Crystal record: La6GeAs2 (Amm2)

This crystal was derived from La6GeSb2 (Amm2) by replacing Sb by As.

Method
Structure relaxed by r2SCAN in our DFT code. Also run on that structure: the hybrid HSE06 (our DFT code). Relaxed separately: PBEsol (our DFT code) and the machine-learned potential SevenNet-0.

Computing times, on virtual CPUs of a shared AMD EPYC server
Method | k-points | One run
r2SCAN (our DFT code) | 7×4×4 | 1.8 min on 1 CPU
r2SCAN (VASP) | 7×4×4 | not given
PBEsol (our DFT code) | 7×4×4 | 69 s on 1 CPU
mBEEF (VASP) | 7×4×4 | not given
HSE06 (our DFT code) | 7×4×4 | 4.9 min on 4 CPUs
SevenNet-0 | n/a | under 1 s on 1 CPU
One run is the wall time to compute the 9-atom cell from scratch, at fixed geometry with those k-points, plus any analysis of its bands, orbitals and charges, which differs between methods.

To within 0.02 Å, the relaxed crystal has the higher symmetry P-62m. In a test of crystals so near a higher symmetry, about one in twenty had stopped over 1 meV per atom short of its minimum. HSE06 tends to make a metal's bands too wide and its moments too large, so a GGA is often nearer to measurement. The density of states is a broadened average over interpolated bands, and can be 20% or more from the value at the Fermi level itself.

Structure
Orthorhombic, Amm2 (No. 38), with a = 4.347 Å, b = 14.440 Å, c = 8.332 Å
Ge 2a (0, 0, 0.552)
As 4e (1/2, 0.1669, 0.053)
La 2a (0, 0, 0.980), 2b (1/2, 0, 0.294), 4d (0, 0.2139, 0.339), 4e (1/2, 0.3711, 0.182)

Stability
At 0 K, SevenNet-0 finds a vibration that is very soft or unstable.

Properties
Method | Formation energy (eV/atom) | Volume per atom (Å³) | Bulk modulus (GPa) | Density of states at E_F (states/eV per atom)
r2SCAN | −0.989 | 29.05 | n/a | 1.18
HSE06 | n/a | n/a | n/a | 1.06
PBEsol | −0.890 | 27.54 | n/a | 1.15
SevenNet-0 | −0.875 | 29.73 | 52 | n/a

It has no band gap in r2SCAN, and the states at the Fermi level are mainly La d. It has none in HSE06 either.